Relaxed structures from a DFT study of Si on S's site in CdS (P63mc)

They can include metastable forms and reference structures, such as a clean host or a free molecule. Learned potentials proposed many of the starting structures, and made any amorphous part.

A periodic cell (Cd24S23Si, charge +4), relaxed in r2SCAN+rVV10:
48
Lattice="8.2872 0 -6.7361 -4.1436 7.1769 -6.7361 4.1436 7.1769 6.7361" pbc="T T T"
Cd 4.252 4.707 -10.073
Cd 1.755 7.822 -9.826
S 4.151 4.738 -7.549
S 2.05 8.333 -7.488
S 6.251 8.398 -7.524
Cd 6.235 5.983 -6.981
Cd 4.144 9.554 -6.843
Cd 6.286 13.104 -6.752
Cd 8.19 2.416 -6.736
Cd -2.022 5.928 -6.699
Cd 2.082 5.903 -6.705
Cd -0.019 9.55 -6.714
Si 6.524 3.335 -4.735
S 4.582 2.514 -4.326
S 6.319 5.43 -4.316
S 4.137 9.519 -4.321
S -2.02 5.935 -4.175
S 2.08 6.019 -4.206
S 8.383 9.496 -4.21
S 0.077 9.625 -4.213
S 6.286 12.939 -4.249
Cd 0.074 4.758 -3.36
Cd 2.124 8.393 -3.352
Cd 4.151 11.849 -3.365
Cd 6.223 8.776 -3.303
Cd 0.161 11.959 -3.309
Cd 3.971 4.869 -3.186
Cd -1.557 8.132 -3.197
Cd 8.599 5.374 -3.11
S 6.17 8.301 -0.876
S 10.377 8.288 -0.903
S 4.171 11.96 -0.858
S 4.169 4.746 -0.758
S 0.063 4.779 -0.831
S 8.29 4.791 -0.784
S 2.091 8.373 -0.849
S 0.06 11.955 -0.815
S 1.998 1.208 -0.643
Cd 8.264 9.471 -0.272
Cd 2.108 6.014 -0.041
Cd 6.209 5.955 0.035
Cd 0.068 9.589 0.001
Cd 4.135 9.58 -0.047
S 2.31 6.03 2.472
S 6.343 6.016 2.543
S 4.292 9.606 2.48
Cd 2.232 8.429 3.3
Cd 5.896 8.162 3.642

A periodic cell (Cd48S47Si, charge -1, atomic moments summing to 0.5 μB), relaxed in r2SCAN+rVV10:
96
Lattice="0 0 13.4722 12.4308 7.1769 0 0 14.3539 0" pbc="T T T"
Cd 1.986 5.904 0.04
Cd 6.203 5.958 0.007
Cd 10.334 5.983 0.019
Cd 12.417 9.346 0.019
Cd 4.12 9.522 0
Cd 6.213 13.134 0.011
Cd 10.428 13.092 0.025
Cd 2.089 13.165 0.018
Cd 8.281 16.706 0
Cd 12.423 16.755 0.02
Si 0.023 2.406 2.51
S 6.191 5.976 2.542
S 10.319 6.053 2.548
S 4.096 9.575 2.535
S 8.122 9.598 2.499
S 2.13 13.216 2.546
S 6.237 13.161 2.546
S 4.32 16.781 2.504
S 8.345 16.764 2.536
S 2.017 5.998 2.572
S 0.01 9.651 2.555
S 10.419 13.182 2.568
Cd 2.169 1.354 3.263
Cd 4.085 4.793 3.341
Cd 10.296 8.563 3.257
Cd 8.342 11.974 3.334
Cd 0.003 12.086 3.329
Cd 8.284 4.806 3.36
Cd 6.128 8.347 3.395
Cd 2.035 8.386 3.381
Cd 4.165 11.961 3.369
Cd 6.32 15.535 3.402
Cd 10.409 15.574 3.381
Cd 12.428 11.865 3.556
S 4.137 4.787 5.893
S 8.277 4.779 5.903
S 2.071 8.387 5.929
S 6.199 8.363 5.93
S 10.329 8.368 5.863
S 0.001 11.963 5.876
S 4.158 11.953 5.91
S 8.295 11.965 5.888
S 2.106 15.54 5.865
S 6.234 15.544 5.936
S 10.362 15.563 5.928
S 12.429 12.022 6.077
Cd 0.004 2.374 6.623
Cd 4.142 2.395 6.721
Cd 6.208 5.964 6.74
Cd 10.362 5.99 6.683
Cd 8.292 9.571 6.713
Cd 6.226 13.144 6.744
Cd 2.073 13.162 6.696
Cd 2.116 6.009 6.789
Cd 0.001 9.587 6.756
Cd 4.141 9.573 6.764
Cd 10.314 13.185 6.793
Cd 8.295 16.757 6.765
S 0.003 2.362 9.189
S 8.261 9.579 9.249
S 2.077 13.118 9.234
S 10.361 20.295 9.226
S 4.167 2.405 9.255
S 2.081 5.971 9.321
S 6.212 5.96 9.281
S 0.002 9.566 9.296
S 4.13 9.552 9.301
S 6.213 13.142 9.284
S 10.353 13.149 9.324
S 8.296 16.735 9.3
Cd 10.35 8.352 9.991
Cd 2.082 15.528 9.998
Cd 0.002 4.731 10.088
Cd 2.06 8.36 10.149
Cd 6.216 8.356 10.099
Cd 0.001 11.969 10.121
Cd 4.141 11.951 10.12
Cd 8.282 11.951 10.139
Cd 6.215 15.538 10.108
Cd 10.369 15.543 10.143
Cd 8.295 19.138 10.114
Cd 4.146 4.775 10.15
S 10.289 8.314 12.511
S 2.122 15.494 12.519
S 6.195 8.344 12.629
S 12.423 11.824 12.617
S 6.21 15.522 12.636
S 8.271 19.105 12.645
S 4.111 4.777 12.676
S 2.038 8.319 12.678
S 4.144 11.921 12.652
S 8.301 11.955 12.667
S 10.371 15.508 12.674
S 12.428 19.149 12.654
Cd 8.289 9.541 13.444
Cd 4.113 16.718 13.46

A periodic cell (Cd24S23Si, charge +1, atomic moments summing to 0.5 μB), relaxed in r2SCAN+rVV10:
48
Lattice="8.2872 0 -6.7361 -4.1436 7.1769 -6.7361 4.1436 7.1769 6.7361" pbc="T T T"
Cd 2.26 8.425 -9.928
Si 4.79 9.275 -9.776
S 5.81 8.603 -7.849
S 4.092 4.798 -7.593
S 2.016 8.385 -7.415
Cd 6.081 6.121 -6.851
Cd 8.06 9.598 -6.871
Cd 2.044 5.979 -6.68
Cd 4.109 2.456 -6.63
Cd 3.947 9.746 -6.476
Cd -1.917 8.109 -4.514
S -1.992 5.62 -4.369
S 6.365 5.953 -4.296
S 8.221 9.534 -4.32
S 2.173 5.975 -4.162
S 0.157 9.571 -4.25
S 4.312 2.392 -4.097
S 6.276 13.257 -4.142
S 4.227 9.541 -4.019
Cd 10.28 8.335 -3.468
Cd 0.138 4.733 -3.41
Cd 4.291 4.837 -3.391
Cd 8.277 11.904 -3.401
Cd 4.233 11.977 -3.363
Cd 2.241 1.172 -3.307
Cd 2.129 8.348 -3.281
Cd 6.297 8.275 -3.273
Cd 8.265 4.62 -3.154
S -0.087 4.9 -0.86
S 4.102 4.937 -0.851
S 10.252 8.413 -0.883
S -0.172 11.988 -0.895
S 1.94 8.43 -0.756
S 4.181 11.923 -0.83
S 2.091 1.173 -0.673
S 6.183 8.45 -0.747
Cd -0.048 2.436 -0.636
S 8.169 4.939 -0.605
Cd 2.008 12.937 -0.174
Cd 4.183 2.587 -0.045
Cd 1.997 6.025 0.034
Cd 10.303 6.071 0.079
Cd 4.063 9.564 0.087
Cd 6.103 6.116 0.177
S 1.962 5.916 2.552
S 6.222 5.956 2.695
S 4.221 9.453 2.66
Cd 4.06 4.766 3.31

A periodic cell (Cd24S23Si, charge +1, atomic moments summing to 0.5 μB), relaxed in r2SCAN+rVV10:
48
Lattice="8.2872 0 -6.7361 -4.1436 7.1769 -6.7361 4.1436 7.1769 6.7361" pbc="T T T"
Cd 5.854 8.472 -10.169
Cd 2.988 8.399 -9.919
S 4.149 4.708 -7.611
S 6.154 8.484 -7.575
S 2.099 8.404 -7.517
Cd 6.203 6.06 -7.027
Cd 8.03 2.654 -6.772
Cd 2.122 5.981 -6.815
Cd -2.119 6.023 -6.698
Cd -0.018 9.53 -6.737
Cd 6.303 13.135 -6.615
Cd 4.117 9.519 -6.463
Si 6.708 3.749 -4.728
S 6.184 5.903 -4.401
S 2.081 5.982 -4.28
S 4.906 2.59 -4.221
S -2.136 6.026 -4.181
S -0.162 9.463 -4.192
S 8.261 9.484 -4.232
S 6.285 13.292 -4.096
S 4.102 9.553 -3.958
Cd -0.028 4.795 -3.574
Cd 10.277 8.185 -3.451
Cd 0.022 11.854 -3.39
Cd 8.279 11.878 -3.422
Cd 4.051 4.888 -3.27
Cd 1.933 8.329 -3.319
Cd 6.234 8.383 -3.277
Cd 4.241 12.029 -3.294
Cd 8.65 4.026 -3.015
S 0.05 4.951 -1.071
S 10.38 8.262 -0.926
S 4.158 4.768 -0.783
S 2.076 8.316 -0.788
S 6.258 8.342 -0.753
S 0.025 11.937 -0.846
S 4.12 12.003 -0.762
S 1.891 1.318 -0.664
S 8.355 4.729 -0.622
Cd 4.14 9.568 -0.073
Cd 6.243 5.94 0.022
Cd 0.006 9.54 -0.037
Cd 8.378 9.501 -0.02
Cd 2.063 5.931 0.07
S 4.064 9.514 2.485
S 1.971 5.729 2.598
S 6.244 5.952 2.579
Cd 5.758 8.136 3.638

A periodic cell (Cd24S23Si, charge +1, atomic moments summing to 0.5 μB), relaxed in r2SCAN+rVV10:
48
Lattice="8.2872 0 -6.7361 -4.1436 7.1769 -6.7361 4.1436 7.1769 6.7361" pbc="T T T"
Cd 4.167 4.821 -10.124
S 4.156 4.816 -7.596
S 6.22 8.392 -7.607
S 2.108 8.41 -7.507
Cd 6.225 5.996 -6.765
Cd 2.091 5.977 -6.737
Cd 4.196 9.619 -6.722
S 4.162 2.484 -4.251
Si 8.321 2.45 -4.24
S -2.027 5.953 -4.248
S 2.051 6.031 -4.209
S 6.184 6.081 -4.231
S 0.008 9.628 -4.211
S 4.144 9.644 -4.2
S 8.286 9.616 -4.236
S 6.267 13.268 -4.212
Cd 0.035 4.752 -3.386
Cd 4.132 4.875 -3.38
Cd -1.968 8.299 -3.397
Cd 2.084 8.419 -3.378
Cd 6.216 8.464 -3.367
Cd 4.176 12.038 -3.403
Cd 8.179 4.898 -3.283
Cd 6.051 1.219 -3.243
S 2.153 1.192 -0.904
S 4.133 4.821 -0.852
S 10.375 8.401 -0.899
S 4.18 11.982 -0.874
S -0.001 4.775 -0.845
S 8.287 4.844 -0.779
S 2.067 8.389 -0.846
S 6.232 8.403 -0.841
S 0.003 11.997 -0.838
Cd 0.06 2.344 -0.142
Cd 4.144 9.593 -0.053
Cd 8.312 9.597 -0.063
Cd 2.105 13.157 -0.052
Cd 4.155 2.449 -0.002
Cd 2.053 6.001 -0.02
Cd 6.179 6.021 0
Cd 10.385 6.035 -0.016
Cd 0.004 9.601 -0.035
S 2.022 5.953 2.522
S 6.217 6.011 2.528
S 4.145 9.556 2.489
Cd 2.054 8.374 3.29
Cd 6.239 8.411 3.29
Cd 4.136 4.846 3.37

A periodic cell (Cd24S23Si, charge +3, atomic moments summing to 0.5 μB), relaxed in r2SCAN+rVV10:
48
Lattice="8.2872 0 -6.7361 -4.1436 7.1769 -6.7361 4.1436 7.1769 6.7361" pbc="T T T"
Si 4.436 7.603 -11.347
S 2.612 6.43 -10.976
Cd 4.237 4.616 -9.931
Cd 6.259 8.677 -9.81
S 4.155 4.843 -7.483
S 2.069 8.429 -7.406
S 6.261 8.354 -7.391
Cd 6.264 5.926 -6.663
Cd 2.093 6.013 -6.67
Cd 4.19 9.575 -6.705
S -2.213 6.117 -4.329
S 4.101 2.562 -4.248
S 1.967 6.051 -4.155
S 8.234 9.546 -4.167
S 4.089 9.585 -4.193
S 6.14 6.022 -4.146
S -0.047 9.677 -4.136
Cd 2.021 1.349 -3.451
Cd 4.047 4.911 -3.277
Cd 1.998 8.42 -3.317
Cd 6.136 8.426 -3.312
Cd 3.797 11.833 -3.269
Cd 0.093 4.761 -3.167
Cd 8.259 5.371 -3.107
Cd 5.72 1.238 -3.038
S 2.228 1.186 -0.942
S 10.321 8.417 -0.854
S 4.103 4.823 -0.778
S 2.041 8.371 -0.804
S 6.209 8.383 -0.801
S 4.255 11.94 -0.85
S 0.013 11.987 -0.812
S -0.013 4.616 -0.667
S 8.294 4.808 -0.702
Cd 2.164 13.134 -0.196
Cd 10.385 6.036 -0.073
Cd 0.089 2.142 -0.042
Cd 2.009 5.987 0.004
Cd 6.161 6.006 0.011
Cd 4.121 9.538 -0.013
Cd 8.26 9.6 -0.038
Cd 4.118 2.477 0.089
Cd 0.05 9.624 0.056
S 2.069 6.022 2.541
S 6.202 6.11 2.537
S 4.073 9.687 2.514
Cd 4.144 4.895 3.403
Cd 2.079 8.429 3.352

A periodic cell (Cd48S47Si, charge +3, atomic moments summing to 0.5 μB), relaxed in r2SCAN+rVV10:
96
Lattice="0 0 13.4722 12.4308 7.1769 0 0 14.3539 0" pbc="T T T"
Si 0.288 0.413 2.086
S 1.899 13.248 2.31
S 10.908 6.39 2.43
S 8.187 9.669 2.437
S 4.11 2.465 2.505
S 2.113 5.983 2.463
S 6.238 6.1 2.482
S 4.042 9.672 2.468
S 10.3 13.135 2.486
S 6.187 13.224 2.467
S 8.294 16.744 2.463
S 12.385 16.653 2.473
Cd 2.071 8.368 3.345
Cd 6.101 8.503 3.34
Cd 6.187 15.594 3.329
Cd 4.193 4.865 3.365
Cd 4.214 12.008 3.362
Cd 8.215 12.024 3.408
Cd 10.3 15.521 3.388
Cd 7.918 4.596 3.478
Cd 0.099 11.717 3.474
Cd 12.429 12.484 3.513
Cd 2.142 1.465 3.62
Cd 9.783 8.321 3.662
S 6.258 15.573 5.848
S 0.028 4.77 5.912
S 4.181 4.816 5.881
S 2.077 8.335 5.864
S 6.241 8.385 5.854
S 0.03 11.933 5.932
S 4.145 11.971 5.853
S 8.305 11.974 5.909
S 10.378 15.517 5.9
S 8.33 19.149 5.899
S 10.348 8.387 6.022
S 2.123 15.558 6.051
Cd 6.244 6.008 6.747
Cd 0.022 9.511 6.745
Cd 4.141 9.551 6.669
Cd 6.222 13.189 6.69
Cd 8.328 16.732 6.749
Cd 4.253 16.801 6.747
Cd 0.027 2.408 6.79
Cd 2.113 5.969 6.787
Cd 8.228 9.619 6.81
Cd 2.101 13.116 6.773
Cd 10.376 13.141 6.792
Cd 10.402 20.309 6.773
S 4.148 9.535 9.194
S 6.237 13.166 9.211
S 0.016 2.372 9.293
S 2.064 5.937 9.301
S 6.257 5.972 9.259
S 0.017 9.534 9.256
S 8.276 9.582 9.307
S 2.104 13.115 9.281
S 10.419 13.113 9.304
S 8.32 16.734 9.267
S 4.208 16.771 9.252
S 10.368 20.31 9.284
Cd 10.352 8.364 10.032
Cd 0.013 11.919 10.046
Cd 4.212 11.912 10.019
Cd 2.141 15.541 9.956
Cd 4.178 4.799 10.078
Cd 2.095 8.351 10.052
Cd 6.2 8.362 10.063
Cd 8.293 11.991 10.072
Cd 6.243 15.536 10.074
Cd 10.378 15.521 10.07
Cd 8.299 19.111 10.113
Cd 0.022 4.732 10.2
S 2.225 15.491 12.498
S 4.169 4.778 12.614
S 2.065 8.32 12.59
S 6.21 8.339 12.599
S 10.319 8.378 12.583
S 0.009 11.921 12.595
S 4.248 11.869 12.559
S 8.309 11.979 12.604
S 6.242 15.546 12.608
S 10.407 15.47 12.606
S 8.31 19.093 12.664
S 0.035 4.571 12.761
Cd 2.168 13.067 13.139
Cd 8.248 9.59 13.34
Cd 10.37 20.335 13.272
Cd 0.092 2.114 13.359
Cd 2.071 5.933 13.377
Cd 6.234 5.962 13.403
Cd 0.017 9.532 13.397
Cd 4.13 9.495 13.401
Cd 10.421 13.082 13.407
Cd 6.24 13.164 13.396
Cd 8.348 16.669 13.38
Cd 4.196 16.757 13.419

A periodic cell (Cd48S47Si, charge +3, atomic moments summing to 0.4 μB), relaxed in r2SCAN+rVV10:
96
Lattice="0 0 13.4722 12.4308 7.1769 0 0 14.3539 0" pbc="T T T"
Cd 0.004 2.084 0.015
Si 0.024 0.46 2.178
S 10.72 6.258 2.386
S 1.754 13.412 2.364
S 4.18 2.48 2.465
S 2.133 5.975 2.468
S 6.254 6.066 2.49
S 0.004 9.482 2.49
S 4.064 9.621 2.479
S 8.224 9.657 2.462
S 10.328 13.128 2.467
S 6.199 13.246 2.464
S 8.373 16.774 2.466
Cd 6.146 8.454 3.349
Cd 6.269 15.634 3.311
Cd 4.202 4.858 3.401
Cd 2.089 8.34 3.403
Cd 4.342 11.907 3.389
Cd 8.244 12.034 3.39
Cd 10.351 15.5 3.39
Cd 8.043 4.66 3.456
Cd 0.02 5.288 3.513
Cd 0.022 11.732 3.472
Cd 9.903 8.361 3.663
Cd 2.459 15.575 3.653
S 6.243 15.576 5.836
S 0.021 4.779 5.917
S 4.158 4.807 5.911
S 8.301 4.794 5.91
S 2.076 8.326 5.913
S 6.198 8.384 5.865
S 0.005 11.937 5.931
S 4.12 11.997 5.858
S 8.287 11.982 5.9
S 10.375 15.502 5.904
S 10.316 8.376 6.054
S 2.114 15.56 6.055
Cd 0.01 9.515 6.743
Cd 4.125 9.594 6.7
Cd 6.216 13.2 6.71
Cd 8.322 16.724 6.738
Cd 2.098 5.956 6.842
Cd 6.215 6.013 6.772
Cd 8.182 9.626 6.795
Cd 12.428 9.586 6.758
Cd 2.062 13.125 6.792
Cd 10.363 13.124 6.81
Cd 4.255 16.797 6.783
Cd 10.372 20.291 6.788
S 4.136 9.542 9.226
S 6.214 13.149 9.23
S 0.002 2.347 9.261
S 2.042 5.92 9.346
S 6.237 5.973 9.281
S 0.016 9.543 9.257
S 8.249 9.577 9.291
S 2.086 13.115 9.297
S 10.416 13.09 9.321
S 8.318 16.708 9.255
S 4.198 16.752 9.283
S 10.355 20.285 9.297
Cd 10.326 8.353 9.99
Cd 2.115 15.541 9.988
Cd 4.168 4.788 10.099
Cd 2.082 8.347 10.066
Cd 6.188 8.364 10.097
Cd 0.005 11.917 10.08
Cd 4.181 11.916 10.065
Cd 8.281 11.978 10.078
Cd 6.25 15.522 10.088
Cd 10.39 15.508 10.053
Cd 8.274 19.084 10.097
Cd 0.008 4.678 10.221
S 10.281 8.361 12.535
S 2.152 15.531 12.529
S 4.15 4.777 12.629
S 2.037 8.298 12.601
S 6.191 8.342 12.627
S 4.178 11.876 12.613
S 8.291 11.955 12.61
S 6.239 15.518 12.619
S 10.406 15.466 12.594
S 8.257 19.057 12.64
S 12.425 19.1 12.63
S 0.007 4.527 12.776
Cd 10.308 5.963 13.211
Cd 2.123 13.126 13.187
Cd 2.032 5.905 13.379
Cd 6.216 5.958 13.415
Cd 0.002 9.527 13.415
Cd 4.095 9.479 13.409
Cd 8.246 9.569 13.372
Cd 6.218 13.128 13.387
Cd 10.409 13.075 13.375
Cd 8.346 16.646 13.388
Cd 4.185 16.741 13.369

A periodic cell (Cd24S23Si, charge +3, atomic moments summing to 0.5 μB), relaxed in r2SCAN+rVV10:
48
Lattice="8.2872 0 -6.7361 -4.1436 7.1769 -6.7361 4.1436 7.1769 6.7361" pbc="T T T"
Cd 1.625 8.131 -9.909
S 4.113 4.757 -7.567
S 2.049 8.386 -7.494
S 6.178 8.339 -7.438
Cd 2.053 5.941 -6.781
Cd 4.119 9.615 -6.782
Cd 6.164 5.899 -6.694
Cd 8.241 9.599 -6.708
S 4.108 2.392 -4.251
S -2.156 5.846 -4.314
S 2.001 5.943 -4.253
S 4.173 9.573 -4.259
S -0.619 9.761 -4.302
S 6.158 5.924 -4.186
S 8.282 9.501 -4.191
S 6.227 13.138 -4.203
Cd -0.046 4.66 -3.536
Cd 4.073 4.748 -3.382
Cd 6.209 8.331 -3.379
Cd 4.15 11.926 -3.376
Cd 2.381 8.188 -3.335
Cd 8.231 11.892 -3.331
Cd 8.072 4.851 -3.091
Cd -1.768 7.873 -3.054
Cd 10.365 8.712 -3.136
S -0.102 4.854 -1.021
S 2.039 1.14 -0.946
S 4.084 4.784 -0.863
S 6.206 8.351 -0.864
S 1.993 8.457 -0.913
S 4.127 11.958 -0.865
S -0.067 11.958 -0.813
S 8.275 4.86 -0.67
S 10.489 8.488 -0.674
Cd 1.981 6.039 -0.282
Cd 4.06 2.379 -0.15
Cd 4.133 9.563 -0.114
Cd 2.049 13.136 -0.105
Cd 0.178 2.558 0.008
Cd 6.105 5.997 -0.004
Cd 10.384 6.074 0.015
Cd 8.262 9.542 -0.048
Si 1.536 3.488 2.117
S 1.97 5.654 2.313
S 4.11 9.446 2.416
S 6.232 5.932 2.506
Cd 6.184 8.333 3.272
Cd 4.211 4.926 3.468

A periodic cell (Cd48S47Si, charge +3, atomic moments summing to 0.5 μB), relaxed in r2SCAN+rVV10:
96
Lattice="0 0 13.4722 12.4308 7.1769 0 0 14.3539 0" pbc="T T T"
Si 1.599 3.58 2.098
S 2.05 5.754 2.327
S 3.571 2.646 2.422
S 6.316 6.013 2.486
S 4.14 9.461 2.478
S 8.271 9.629 2.468
S 2.044 13.025 2.456
S 10.31 13.11 2.489
S 6.12 13.151 2.487
S 12.388 16.688 2.464
S 8.268 16.767 2.47
S 10.401 20.299 2.476
Cd 10.324 15.516 3.32
Cd 6.244 8.395 3.38
Cd 2.026 8.492 3.366
Cd 4.125 11.833 3.358
Cd 8.202 11.986 3.386
Cd 12.401 19.05 3.398
Cd 8.339 19.113 3.396
Cd 4.307 4.998 3.464
Cd 9.906 8.118 3.504
Cd 6.529 15.363 3.497
Cd 12.203 12.008 3.616
Cd 2.383 15.102 3.659
S 10.312 15.586 5.841
S 4.152 4.83 5.922
S 8.308 4.831 5.907
S 2.048 8.368 5.852
S 6.243 8.416 5.893
S 10.348 8.409 5.907
S 4.131 11.971 5.87
S 8.245 11.988 5.899
S 6.185 15.579 5.925
S 12.406 19.151 5.904
S 12.392 12.012 6.05
S 2.068 15.536 6.026
Cd 6.249 6.039 6.74
Cd 4.131 9.565 6.687
Cd 12.386 16.746 6.705
Cd 4.144 2.452 6.779
Cd 2.092 6.022 6.769
Cd 10.371 6.017 6.801
Cd 8.285 9.623 6.81
Cd 12.4 9.587 6.765
Cd 2.06 13.072 6.8
Cd 6.177 13.162 6.783
Cd 10.254 13.246 6.761
Cd 8.279 16.802 6.756
S 4.176 9.592 9.21
S 12.425 16.766 9.224
S 0.032 2.42 9.271
S 4.173 2.426 9.289
S 2.105 6.035 9.277
S 6.235 6.015 9.253
S 10.384 6.075 9.314
S 8.348 9.586 9.322
S 2.082 13.137 9.299
S 6.214 13.203 9.292
S 10.321 13.209 9.264
S 8.302 16.797 9.272
Cd 2.089 8.452 10.034
Cd 12.42 12.02 9.956
Cd 2.101 15.543 10.019
Cd 4.178 4.826 10.069
Cd 8.312 4.84 10.062
Cd 6.234 8.404 10.055
Cd 4.168 11.954 10.09
Cd 8.274 11.987 10.094
Cd 6.252 15.591 10.113
Cd 10.367 15.59 10.092
Cd 12.415 19.14 10.08
Cd 10.427 8.443 10.219
S 12.41 12.112 12.496
S 4.172 4.82 12.618
S 8.33 4.879 12.601
S 6.276 8.397 12.592
S 2.117 8.506 12.579
S 4.18 11.982 12.62
S 8.283 11.988 12.627
S 2.094 15.511 12.569
S 10.356 15.588 12.622
S 12.416 19.157 12.611
S 6.263 15.602 12.661
S 10.549 8.524 12.776
Cd 2.091 6.107 13.154
Cd 4.148 16.747 13.252
Cd 0.223 2.613 13.413
Cd 6.244 6.022 13.411
Cd 10.396 6.079 13.391
Cd 4.233 9.601 13.409
Cd 8.342 9.589 13.381
Cd 2.079 13.124 13.366
Cd 6.231 13.197 13.405
Cd 10.332 13.201 13.398
Cd 12.429 16.773 13.391
Cd 8.332 16.856 13.388

A periodic cell (Cd24S23Si, charge +4), relaxed in HSE06:
48
Lattice="8.2872 0 -6.7361 -4.1436 7.1769 -6.7361 4.1436 7.1769 6.7361" pbc="T T T"
Cd 4.169 4.997 -10.166
Cd 1.036 7.887 -9.218
S 4.148 4.877 -7.638
S 6.249 8.375 -7.461
S 2.006 8.323 -7.105
Cd 6.186 12.935 -6.909
Cd -1.955 6.044 -6.796
Cd 4.166 9.543 -6.77
Cd 6.221 5.952 -6.733
Cd 8.311 9.589 -6.65
Cd 2.151 5.87 -6.468
Cd -0.055 9.689 -6.462
Si 6.642 1.439 -5.046
S 4.527 2.278 -4.394
S -2.021 6.089 -4.265
S 6.245 13.564 -4.3
S 6.23 6.012 -4.225
S 4.202 9.624 -4.236
S 8.269 9.697 -4.087
S 2.216 5.959 -3.997
S 0.077 9.673 -4.006
Cd 6.191 8.389 -3.368
Cd 4.16 11.932 -3.389
Cd 4.302 4.687 -3.321
Cd 0.028 4.955 -3.329
Cd 8.363 5.255 -3.347
Cd 2.194 8.412 -3.299
Cd 0.118 12.064 -3.224
Cd -1.667 8.223 -3.126
S 2.361 1.186 -1.084
Cd 0.214 2.379 -0.89
S 8.253 4.717 -0.935
S 4.267 12.045 -0.872
S 4.176 4.731 -0.827
S 0.034 4.811 -0.789
S 6.168 8.329 -0.827
S 2.096 8.425 -0.743
S 0.09 11.992 -0.719
S 10.418 8.351 -0.542
Cd 8.181 9.653 -0.431
Cd 2.158 6.003 -0.084
Cd 6.216 5.931 -0.027
Cd 4.16 9.657 -0.035
S 2.22 6.016 2.507
S 6.297 5.977 2.488
S 4.231 9.7 2.582
Cd 2.098 8.456 2.89
Cd 6.291 8.38 3.039

A periodic cell (Cd24S23Si, charge +3, net moment 1 μB), relaxed in HSE06:
48
Lattice="8.2872 0 -6.7361 -4.1436 7.1769 -6.7361 4.1436 7.1769 6.7361" pbc="T T T"
Cd 1.638 8.124 -9.926
S 4.131 4.759 -7.565
S 2.074 8.38 -7.521
S 6.207 8.345 -7.419
Cd 2.07 5.94 -6.778
Cd 6.185 5.897 -6.698
Cd 4.133 9.602 -6.748
Cd 8.286 9.59 -6.685
S -2.147 5.897 -4.281
S -0.558 9.755 -4.317
S 4.129 2.403 -4.237
S 6.16 5.925 -4.185
S 2.01 5.952 -4.25
S 8.298 9.503 -4.166
S 4.165 9.574 -4.226
S 6.23 13.126 -4.197
Cd -0.047 4.7 -3.513
Cd 4.071 4.761 -3.376
Cd 6.21 8.333 -3.374
Cd 4.142 11.941 -3.371
Cd 2.364 8.19 -3.315
Cd 8.247 11.897 -3.33
Cd 0.113 12.086 -3.249
Cd 8.094 4.916 -3.09
Cd 10.399 8.739 -3.123
Cd -1.811 7.94 -3.043
S -0.078 4.847 -0.995
S 2.086 1.144 -0.948
S 4.105 4.79 -0.859
S 2.026 8.422 -0.885
S 6.225 8.361 -0.858
S 4.14 11.964 -0.86
S -0.03 11.955 -0.796
S 8.28 4.842 -0.677
S 10.504 8.474 -0.668
Cd 1.999 6.013 -0.259
Cd 4.098 2.382 -0.175
Cd 4.152 9.569 -0.109
Cd 2.076 13.155 -0.08
Cd 0.213 2.543 -0.02
Cd 6.122 6.007 -0.001
Cd 10.395 6.052 0.016
Cd 8.286 9.548 -0.035
Si 1.584 3.445 2.116
S 2 5.598 2.335
S 4.126 9.494 2.426
S 6.234 5.97 2.512
Cd 6.191 8.374 3.277

A periodic cell (Cd24S23Si, charge +2), relaxed in HSE06:
48
Lattice="8.2872 0 -6.7361 -4.1436 7.1769 -6.7361 4.1436 7.1769 6.7361" pbc="T T T"
Cd 1.952 8.107 -9.75
S 6.12 8.517 -7.654
S 4.14 4.734 -7.612
S 2.037 8.37 -7.352
Cd 6.169 6.085 -7.01
Cd 7.972 2.729 -6.769
Cd -2.091 6.046 -6.792
Cd 2.102 5.891 -6.741
Cd 6.344 13.252 -6.688
Cd 4.101 9.587 -6.539
Si 6.863 3.61 -4.603
S 6.221 5.789 -4.472
S 4.849 2.663 -4.326
S -2.123 5.941 -4.265
S 8.294 9.482 -4.279
S 2.065 5.954 -4.236
S 0.088 9.593 -4.203
S 6.284 13.145 -4.156
S 4.238 9.454 -4.05
Cd -0.019 4.703 -3.558
Cd 8.305 11.834 -3.379
Cd 4.2 11.895 -3.361
Cd 4.087 4.944 -3.261
Cd -1.642 8.128 -3.294
Cd 6.354 8.248 -3.326
Cd 2.106 8.315 -3.326
Cd 8.461 4.346 -2.813
S -0.008 5.003 -1.083
S 10.388 8.324 -1.007
S 4.151 4.826 -0.778
S 2.058 8.332 -0.806
S 6.252 8.353 -0.817
S 0.018 11.969 -0.833
S 4.124 12.001 -0.831
S 1.864 1.362 -0.626
S 8.334 4.839 -0.425
Cd 8.373 9.499 -0.131
Cd -0.002 9.572 -0.066
Cd 4.138 9.572 -0.131
Cd 4.059 2.433 0.001
Cd 2.015 5.944 0.058
Cd 6.175 6.029 0.12
S 4.104 9.491 2.423
S 1.949 5.745 2.59
S 6.258 6.009 2.652
Cd 2.032 8.197 3.21
Cd 4.139 4.799 3.385
Cd 5.763 8.2 3.685
